Cr3CN (Cmcm)

The starting structure is a calculated one, made by putting other elements into a structure from the Materials Project or the Crystallography Open Database and relaxing it with the learned potential PET-OMat.

Method
We optimised the atoms and lattice with plane-wave PBEsol in VASP, keeping the symmetry. For comparison we relaxed it with the machine-learned potential SevenNet-0 and BEEF-vdW (VASP).

Computing times, on virtual CPUs of a shared Intel Xeon server
Method | k-points | One run
PBEsol (VASP) | 12×12×5 | not given
BEEF-vdW (VASP) | 12×12×5 | not given
r2SCAN (VASP) | 12×12×5 | not given
HSE06 (VASP) | 7×7×3 | not given
SevenNet-0 | n/a | under 1 s on 1 CPU
PBEsol+DMFT (w2dynamics) | 14×14×6 | 16 min on 8 CPUs
One run is the wall time to compute the 10-atom cell from scratch, at fixed geometry with those k-points, plus any analysis of its bands, orbitals and charges, which differs between methods. DMFT's k-points and times are for primitive cells, which can have fewer atoms, and one run covers its bands and all the iterations of its loop.

The properties listed below are for a state with no moment on Cr. The formation energy's elemental references include diamond-cubic C. Optical values are for the mean permittivity over polarisations, from direct transitions, broadened by 0.1 eV or more, and lack excitons, local fields and phonons. They have a k-mesh of their own (16×16×8), which can leave them a few per cent off. Free electrons have Gaussian fillings of 0.2 eV here, and an assumed damping of 0.1 eV. In tests on known metals, the reflectance of orange or red light was typically 5 points off, but up to 30 in coloured ones such as copper and gold. BEEF-vdW is a GGA with nonlocal correlation for dispersion forces, fitted with surface chemistry in mind.

Structure
The crystal is orthorhombic (Cmcm). Its primitive cell in JSON:
{"lattice_angstrom": [[1.3766, -4.5569, 0.0], [1.3766, 4.5569, 0.0], [0.0, 0.0, 6.817]], "species": ["C", "C", "N", "N", "Cr", "Cr", "Cr", "Cr", "Cr", "Cr"], "fractional": [[0.2503, 0.7497, 0.25], [0.7497, 0.2503, 0.75], [0.0, 0.0, 0.0], [0.0, 0.0, 0.5], [0.9023, 0.0977, 0.25], [0.0977, 0.9023, 0.75], [0.6462, 0.3538, 0.0707], [0.3538, 0.6462, 0.9293], [0.3538, 0.6462, 0.5707], [0.6462, 0.3538, 0.4293]]}

Properties
Formation energy (eV/atom): PBEsol gives −0.404, SevenNet-0 gives −0.404, BEEF-vdW gives −0.222
Volume per atom (Å³): PBEsol gives 8.55, SevenNet-0 gives 8.89, BEEF-vdW gives 8.87
Reflectance at 589 nm (%): PBEsol gives 62.3
Refractive index at 589 nm: PBEsol gives 2.77

It has no band gap in PBEsol, and the states at the Fermi level are mainly Cr d. Dynamical mean-field theory (PBEsol+DMFT in w2dynamics; U = 5.7 eV and J = 0.7 eV on Cr d; a static U of 6 eV on N p) describes the paramagnet at 600 K. Such results depend on U and J, and some true Mott insulators stay metals. The paramagnet is a Fermi liquid. It has a mass enhancement of 1.4 and no large unscreened d moment.

Stability
At 0 K, SevenNet-0 finds no imaginary vibration in a supercell of 80 atoms.